Relaxed structures: InGaAlN3

One point defect at a time was put into InGaAlN3: Al vacancy (site 1 of 2); Ga vacancy (site 1 of 2); Ga interstitial. The perfect cell has 36 atoms. Its lattice was held, and the atoms relaxed.

InGaAlN3 (P3m1), relaxed in PBEsol (VASP):
{"group": "P3m1", "cell": {"a": 3.267, "c": 16.071}, "sites": [["Al", "1c", "2/3", "1/3", 0.0146], ["Al", "1c", "2/3", "1/3", 0.3265], ["Ga", "1a", 0, 0, 0.1699], ["Ga", "1a", 0, 0, 0.4822], ["In", "1a", 0, 0, 0.8436], ["In", "1c", "2/3", "1/3", 0.6556], ["N", "1a", 0, 0, 0.0487], ["N", "1a", 0, 0, 0.3608], ["N", "1a", 0, 0, 0.7106], ["N", "1c", "2/3", "1/3", 0.209], ["N", "1c", "2/3", "1/3", 0.5203], ["N", "1c", "2/3", "1/3", 0.8982]]}

A neutral Al vacancy (site 1 of 2) in InGaAlN3 (P3m1), 36-atom cell, spin-polarized, relaxed in PBEsol (VASP):
{"group": "P31m", "cell": {"a": 5.659, "c": 16.071}, "sites": [["Al", "1a", 0, 0, 0.9832], ["Al", "2b", "1/3", "2/3", 0.676], ["Al", "2b", "1/3", "2/3", 0.9853], ["Ga", "3c", 0, 0.3369, 0.83], ["Ga", "3c", 0, 0.3382, 0.5179], ["In", "1a", 0, 0, 0.3481], ["In", "2b", "1/3", "2/3", 0.3427], ["In", "3c", 0, 0.3312, 0.1563], ["N", "1a", 0, 0, 0.1], ["N", "1a", 0, 0, 0.4831], ["N", "1a", 0, 0, 0.808], ["N", "2b", "1/3", "2/3", 0.102], ["N", "2b", "1/3", "2/3", 0.4749], ["N", "2b", "1/3", "2/3", 0.7934], ["N", "3c", 0, 0.3291, 0.2881], ["N", "3c", 0, 0.3354, 0.9527], ["N", "3c", 0, 0.4013, 0.6335]]}

A neutral Ga vacancy (site 1 of 2) in InGaAlN3 (P3m1), 36-atom cell, spin-polarized, relaxed in PBEsol (VASP):
{"group": "P31m", "cell": {"a": 5.659, "c": 16.071}, "sites": [["Al", "3c", 0, 0.6658, 0.6729], ["Al", "3c", 0, 0.6678, 0.9836], ["Ga", "1a", 0, 0, 0.8279], ["Ga", "2b", "1/3", "2/3", 0.5206], ["Ga", "2b", "1/3", "2/3", 0.8293], ["In", "1a", 0, 0, 0.1579], ["In", "2b", "1/3", "2/3", 0.1559], ["In", "3c", 0, 0.6653, 0.3466], ["N", "1a", 0, 0, 0.2904], ["N", "1a", 0, 0, 0.6517], ["N", "1a", 0, 0, 0.9504], ["N", "2b", "1/3", "2/3", 0.2871], ["N", "2b", "1/3", "2/3", 0.6411], ["N", "2b", "1/3", "2/3", 0.9513], ["N", "3c", 0, 0.6152, 0.4752], ["N", "3c", 0, 0.665, 0.7919], ["N", "3c", 0, 0.6684, 0.1009]]}

A neutral Ga interstitial in InGaAlN3 (P3m1), 36-atom cell, relaxed in PBEsol (VASP):
37
Lattice="0 5.6595 0 -4.9012 -2.8297 0 0 0 16.0714" pbc="T T T"
N -3.279 -1.731 1.467
N -4.77 0.855 1.467
N -1.681 0.914 1.625
In -4.835 2.769 2.15
In -1.652 2.916 2.145
In -3.251 0.008 2.629
N -4.469 2.869 4.23
N -1.387 3.193 4.225
Ga -0.358 1.685 4.573
N -3.546 -0.156 4.831
In -2.938 3.514 5.62
In -0.064 4.193 5.621
In -2 0.735 6.188
N -3.367 3.713 7.82
N -0.101 3.718 7.821
N -1.777 0.861 8.344
Ga -3.47 -0.117 8.546
Ga -1.737 2.829 8.491
Ga -0.052 5.571 8.491
N -1.718 2.845 10.416
N -0.029 5.578 10.416
N -3.429 -0.094 10.462
Al -1.717 0.895 10.756
Al -3.353 3.708 10.955
Al -0.098 3.73 10.955
N -1.681 0.914 12.67
N -3.325 3.723 12.817
N -0.071 3.746 12.817
Ga -3.294 -0.017 13.277
Ga -0.087 -0.017 13.342
Ga -1.691 2.76 13.343
N -3.262 0.002 15.187
N -0.045 -0.005 15.285
N -1.66 2.791 15.286
Al -3.291 -1.849 15.695
Al -4.878 0.902 15.695
Al -1.691 0.908 15.803
